Relaxed structures: CeCd3

In CeCd3, a fraction x of the Ce atoms was replaced by Y. Every composition used one cell of 12 atoms with 3 of these sites, and the atoms and the lattice relaxed.

CeCd3 (I4/mmm), spin-polarized, relaxed in PBEsol (GPAW):
{"group": "I4/mmm", "cell": {"a": 5.06, "c": 7.154}, "sites": [["Cd", "2b", 0, 0, 0.5], ["Cd", "4d", 0, 0.5, 0.25], ["Ce", "2a", 0, 0, 0]]}

YCd3 (Immm), relaxed in PBEsol (GPAW):
{"group": "Immm", "cell": {"a": 4.974, "b": 4.977, "c": 7.012}, "sites": [["Cd", "2c", 0, 0, 0.5], ["Cd", "4j", 0, 0.5, 0.2498], ["Y", "2a", 0, 0, 0]]}
